Relaxed structures: CaSe

Films of CaSe with (001) faces were cut to different thicknesses. Each has the bulk's composition, and bare surfaces. The in-plane lattice was held at the bulk's, and all atoms relaxed.

The (001) surface of CaSe (Fm-3m), 5.9 Å film, relaxed in PBEsol (Quantum ESPRESSO):
4
Lattice="4.1489 0 0 0 4.1489 0 0 0 15.938" pbc="T T F"
Se 0 0 6.429
Ca 2.074 2.074 6.621
Ca 0 0 9.317
Se 2.074 2.074 9.509

The (001) surface of CaSe (Fm-3m), 8.8 Å film, relaxed in PBEsol (Quantum ESPRESSO):
6
Lattice="4.1489 0 0 0 4.1489 0 0 0 18.876" pbc="T T F"
Se 0 0 6.463
Ca 2.074 2.074 6.581
Ca 0 0 9.438
Se 2.074 2.074 9.438
Ca 2.074 2.074 12.295
Se 0 0 12.413

The (001) surface of CaSe (Fm-3m), 11.8 Å film, relaxed in PBEsol (Quantum ESPRESSO):
8
Lattice="4.1489 0 0 0 4.1489 0 0 0 21.8139" pbc="T T F"
Se 0 0 6.455
Ca 2.074 2.074 6.597
Ca 0 0 9.408
Se 2.074 2.074 9.464
Se 0 0 12.35
Ca 2.074 2.074 12.406
Ca 0 0 15.217
Se 2.074 2.074 15.359

The (001) surface of CaSe (Fm-3m), 14.7 Å film, relaxed in PBEsol (Quantum ESPRESSO):
10
Lattice="4.1489 0 0 0 4.1489 0 0 0 24.7519" pbc="T T F"
Se 0 0 6.461
Ca 2.074 2.074 6.594
Ca 0 0 9.421
Se 2.074 2.074 9.457
Se 0 0 12.376
Ca 2.074 2.074 12.376
Ca 0 0 15.331
Se 2.074 2.074 15.295
Ca 2.074 2.074 18.158
Se 0 0 18.291
